Crystal record: Li2NiV3O8 (P31c)

The starting structure is Materials Project mp-777896.

VASP relaxed the atoms and the lattice in PBE+U, with PBE PAW potentials (Li_sv, O, V_pv, Ni_pv), a 520 eV cutoff, Gaussian smearing of 0.05 eV, U = 3.25 eV on V d, U = 6.2 eV on Ni d and 5×5×3 k-points along the computed cell's own vectors. r2SCAN was run once at that geometry, with no U, from the same starting spins. The spins are collinear and spin–orbit coupling is left out, so no moment has an orbital part. An atom's moment is the part within a sphere round it, so the atoms' moments needn't add up to the cell's. In a test, such moments on V to Ni lay typically 0.2 to 0.4 μB from measured ordered moments. In a test, a search of spin orders like the one below ended with antiparallel spins for three in four known antiferromagnets, and with parallel ones for seven in eight ferromagnets.

Computing times, on virtual CPUs of a shared server
Method | k-points | Work | Runs | Total CPU time
PBE+U (VASP) | 5×5×3 | 1 cell of 28 atoms, relaxed | 24 | 39 h
r2SCAN (VASP) | 5×5×3 | 1 cell of 28 atoms, fixed geometry | 1 | 9.3 h
A total includes any relaxation, mostly from another method's geometry, and further runs for band edges, spin states, other properties or references, whose cells and meshes can differ.

The PBE+U formation energy is against the pure elements, each relaxed by the same method but with no U on V or Ni. It includes the fitted corrections of Wang et al. (2021) that the Materials Project uses: −0.687 eV for each O, −1.700 eV for each V and −2.541 eV for each Ni. In a test on known compounds, such values lay typically 0.05 eV per atom from measured enthalpies, and over 0.18 in one case of ten. It doesn't show whether the crystal is stable against other compounds.

Net spin moment of the 28-atom cell: PBE+U gives 0.00 μB, r2SCAN gives 0.00 μB
Formation energy: PBE+U gives −2.305 eV/atom
Volume: PBE+U gives 10.37 Å³ per atom

In PBE+U the state given has antiparallel spins that cancel, and a gap at the computed k-points. Its spins started with sizes of 3 μB on V. The crystal was first relaxed from a start with parallel spins, and two other patterns of signs were then tried at that geometry. The lower lay 8 meV per atom of V below the first state, so it was relaxed in its turn and was taken further. The first had parallel spins, with a net moment of 6.32 μB for this cell. So small a difference leaves the true order open. While the symmetry was kept, the lowest of these states had partly filled d levels and no gap. So it was relaxed again with no symmetry, which lets the d orbitals fill otherwise. That lowered it by 213 meV per atom, and gave the structure and values here. The orders weren't compared again. Any distortions of under 0.02 Å were then averaged out. r2SCAN reached another spin state than PBE+U did.

The crystal is trigonal (P31c). Its 28-atom cell in fractional coordinates:
a, b, c = 5.876, 5.876, 9.712 Å; α, β, γ = 90°, 90°, 120°
Li 0.3331 0.6662 0.8947
Li 0.9998 0.9995 0.9956
Li 0.9998 0.9995 0.4956
Li 0.6664 0.3329 0.3947
O 0.1747 0.8556 0.6066
O 0.0348 0.5316 0.3308
O 0.3331 0.6662 0.0995
O 0.9998 0.9995 0.3119
O 0.9998 0.9995 0.8119
O 0.1437 0.3184 0.6066
O 0.4967 0.9645 0.3308
O 0.4678 0.5026 0.3308
O 0.3187 0.1435 0.1066
O 0.6809 0.8246 0.6066
O 0.5028 0.4675 0.8308
O 0.5318 0.0346 0.8308
O 0.6664 0.3329 0.5995
O 0.8248 0.6806 0.1066
O 0.9647 0.4965 0.8308
O 0.8558 0.1745 0.1066
V 0.1492 0.8104 0.2128
V 0.1889 0.3381 0.2128
V 0.8503 0.661 0.7128
V 0.6612 0.8501 0.2128
V 0.3383 0.1887 0.7128
V 0.8106 0.149 0.7128
Ni 0.3331 0.6662 0.4912
Ni 0.6664 0.3329 0.9912

Spin moments in μB, in the same order of atoms:
PBE+U: 0.00 0.00 0.00 0.00 0.04 −0.02 0.01 0.00 0.00 0.04 −0.02 −0.02 −0.04 0.04 0.02 0.02 −0.01 −0.04 0.02 −0.04 1.03 1.03 −1.03 1.03 −1.03 −1.03 1.79 −1.79
r2SCAN: 0.00 0.00 0.00 0.00 0.05 −0.08 0.00 0.01 −0.01 0.05 −0.08 −0.08 −0.05 0.05 0.08 0.08 0.00 −0.05 0.08 −0.05 1.05 1.05 −1.05 1.05 −1.05 −1.05 −0.06 0.06